Relaxed structures: LaPd2Sb2

Biaxial strain was applied to LaPd2Sb2 in the (100) plane. Positive strain is tensile. Indices refer to the conventional cell of the ordered crystal (P4/nmm). The atoms and the rest of the lattice relaxed, so that the only stress is the imposed one.

LaPd2Sb2 (P4/nmm), relaxed in optB88-vdW (CP2K):
{"group": "P4/nmm", "origin": 2, "cell": {"a": 4.773, "c": 10.543}, "sites": [["La", "2c", 0.25, 0.25, 0.2383], ["Pd", "2a", 0.25, 0.75, 0], ["Pd", "2c", 0.25, 0.25, 0.6244], ["Sb", "2b", 0.25, 0.75, 0.5], ["Sb", "2c", 0.25, 0.25, 0.8731]]}

LaPd2Sb2 (P4/nmm), -1% biaxial strain in the (100) plane, relaxed in r2SCAN (VASP):
{"group": "Pmmn", "origin": 2, "cell": {"a": 4.649, "b": 4.754, "c": 10.312}, "sites": [["La", "2b", 0.25, 0.75, 0.7578], ["Pd", "2a", 0.25, 0.25, 0.003], ["Pd", "2b", 0.25, 0.75, 0.378], ["Sb", "2a", 0.25, 0.25, 0.4968], ["Sb", "2b", 0.25, 0.75, 0.1265]]}

LaPd2Sb2 (P4/nmm), -1% biaxial strain in the (100) plane, relaxed in PBEsol (VASP):
{"group": "Pmmn", "origin": 2, "cell": {"a": 4.596, "b": 4.703, "c": 10.234}, "sites": [["La", "2b", 0.25, 0.75, 0.7572], ["Pd", "2a", 0.25, 0.25, 0.0032], ["Pd", "2b", 0.25, 0.75, 0.377], ["Sb", "2a", 0.25, 0.25, 0.4966], ["Sb", "2b", 0.25, 0.75, 0.1265]]}

LaPd2Sb2 (P4/nmm), -1% biaxial strain in the (100) plane, relaxed in optB88-vdW (CP2K):
{"group": "Pmmn", "origin": 2, "cell": {"a": 4.724, "b": 4.836, "c": 10.442}, "sites": [["La", "2b", 0.25, 0.75, 0.7609], ["Pd", "2a", 0.25, 0.25, 0.0036], ["Pd", "2b", 0.25, 0.75, 0.377], ["Sb", "2a", 0.25, 0.25, 0.4961], ["Sb", "2b", 0.25, 0.75, 0.1267]]}

LaPd2Sb2 (P4/nmm), -0.5% biaxial strain in the (100) plane, relaxed in r2SCAN (VASP):
{"group": "Pmmn", "origin": 2, "cell": {"a": 4.673, "b": 4.725, "c": 10.364}, "sites": [["La", "2b", 0.25, 0.75, 0.7579], ["Pd", "2a", 0.25, 0.25, 0.0015], ["Pd", "2b", 0.25, 0.75, 0.3775], ["Sb", "2a", 0.25, 0.25, 0.4984], ["Sb", "2b", 0.25, 0.75, 0.1266]]}

LaPd2Sb2 (P4/nmm), -0.5% biaxial strain in the (100) plane, relaxed in PBEsol (VASP):
{"group": "Pmmn", "origin": 2, "cell": {"a": 4.62, "b": 4.674, "c": 10.286}, "sites": [["La", "2b", 0.25, 0.75, 0.7573], ["Pd", "2a", 0.25, 0.25, 0.0016], ["Pd", "2b", 0.25, 0.75, 0.3764], ["Sb", "2a", 0.25, 0.25, 0.4982], ["Sb", "2b", 0.25, 0.75, 0.1266]]}

LaPd2Sb2 (P4/nmm), -0.5% biaxial strain in the (100) plane, relaxed in optB88-vdW (CP2K):
{"group": "Pmmn", "origin": 2, "cell": {"a": 4.748, "b": 4.806, "c": 10.495}, "sites": [["La", "2b", 0.25, 0.75, 0.7613], ["Pd", "2a", 0.25, 0.25, 0.002], ["Pd", "2b", 0.25, 0.75, 0.3762], ["Sb", "2a", 0.25, 0.25, 0.4979], ["Sb", "2b", 0.25, 0.75, 0.1267]]}

LaPd2Sb2 (P4/nmm), +0.5% biaxial strain in the (100) plane, relaxed in r2SCAN (VASP):
{"group": "Pmmn", "origin": 2, "cell": {"a": 4.663, "b": 4.72, "c": 10.468}, "sites": [["La", "2b", 0.25, 0.75, 0.759], ["Pd", "2a", 0.25, 0.25, 0.0017], ["Pd", "2b", 0.25, 0.75, 0.3763], ["Sb", "2a", 0.25, 0.25, 0.4982], ["Sb", "2b", 0.25, 0.75, 0.1269]]}

LaPd2Sb2 (P4/nmm), +0.5% biaxial strain in the (100) plane, relaxed in PBEsol (VASP):
{"group": "Pmmn", "origin": 2, "cell": {"a": 4.61, "b": 4.666, "c": 10.389}, "sites": [["La", "2b", 0.25, 0.75, 0.7581], ["Pd", "2a", 0.25, 0.25, 0.0017], ["Pd", "2b", 0.25, 0.75, 0.3753], ["Sb", "2a", 0.25, 0.25, 0.4981], ["Sb", "2b", 0.25, 0.75, 0.127]]}

LaPd2Sb2 (P4/nmm), +0.5% biaxial strain in the (100) plane, relaxed in optB88-vdW (CP2K):
{"group": "Pmmn", "origin": 2, "cell": {"a": 4.735, "b": 4.796, "c": 10.6}, "sites": [["La", "2b", 0.25, 0.75, 0.7628], ["Pd", "2a", 0.25, 0.25, 0.0022], ["Pd", "2b", 0.25, 0.75, 0.3746], ["Sb", "2a", 0.25, 0.25, 0.4978], ["Sb", "2b", 0.25, 0.75, 0.127]]}

LaPd2Sb2 (P4/nmm), +1% biaxial strain in the (100) plane, relaxed in r2SCAN (VASP):
{"group": "Pmmn", "origin": 2, "cell": {"a": 4.632, "b": 4.743, "c": 10.52}, "sites": [["La", "2b", 0.25, 0.75, 0.7594], ["Pd", "2a", 0.25, 0.25, 0.0034], ["Pd", "2b", 0.25, 0.75, 0.3759], ["Sb", "2a", 0.25, 0.25, 0.4965], ["Sb", "2b", 0.25, 0.75, 0.1272]]}

LaPd2Sb2 (P4/nmm), +1% biaxial strain in the (100) plane, relaxed in PBEsol (VASP):
{"group": "Pmmn", "origin": 2, "cell": {"a": 4.577, "b": 4.689, "c": 10.441}, "sites": [["La", "2b", 0.25, 0.75, 0.7587], ["Pd", "2a", 0.25, 0.25, 0.0034], ["Pd", "2b", 0.25, 0.75, 0.3747], ["Sb", "2a", 0.25, 0.25, 0.4962], ["Sb", "2b", 0.25, 0.75, 0.1272]]}

LaPd2Sb2 (P4/nmm), +1% biaxial strain in the (100) plane, relaxed in optB88-vdW (CP2K):
{"group": "Pmmn", "origin": 2, "cell": {"a": 4.7, "b": 4.82, "c": 10.653}, "sites": [["La", "2b", 0.25, 0.75, 0.7628], ["Pd", "2a", 0.25, 0.25, 0.004], ["Pd", "2b", 0.25, 0.75, 0.3741], ["Sb", "2a", 0.25, 0.25, 0.4958], ["Sb", "2b", 0.25, 0.75, 0.1273]]}

LaPd2Sb2 (P4/nmm), +1% biaxial strain in the (100) plane, other dimensions held, relaxed in r2SCAN (VASP):
{"group": "Pmmn", "origin": 2, "cell": {"a": 4.696, "b": 4.743, "c": 10.52}, "sites": [["La", "2b", 0.25, 0.75, 0.7592], ["Pd", "2a", 0.25, 0.25, 0.0013], ["Pd", "2b", 0.25, 0.75, 0.3766], ["Sb", "2a", 0.25, 0.25, 0.4986], ["Sb", "2b", 0.25, 0.75, 0.1268]]}

LaPd2Sb2 (P4/nmm), +1% biaxial strain in the (100) plane, other dimensions held, relaxed in PBEsol (VASP):
{"group": "Pmmn", "origin": 2, "cell": {"a": 4.643, "b": 4.689, "c": 10.441}, "sites": [["La", "2b", 0.25, 0.75, 0.7588], ["Pd", "2a", 0.25, 0.25, 0.0014], ["Pd", "2b", 0.25, 0.75, 0.3754], ["Sb", "2a", 0.25, 0.25, 0.4984], ["Sb", "2b", 0.25, 0.75, 0.1267]]}

LaPd2Sb2 (P4/nmm), +1% biaxial strain in the (100) plane, other dimensions held, relaxed in optB88-vdW (CP2K):
{"group": "Pmmn", "origin": 2, "cell": {"a": 4.772, "b": 4.82, "c": 10.653}, "sites": [["La", "2b", 0.25, 0.75, 0.7634], ["Pd", "2a", 0.25, 0.25, 0.0018], ["Pd", "2b", 0.25, 0.75, 0.3749], ["Sb", "2a", 0.25, 0.25, 0.4983], ["Sb", "2b", 0.25, 0.75, 0.1269]]}
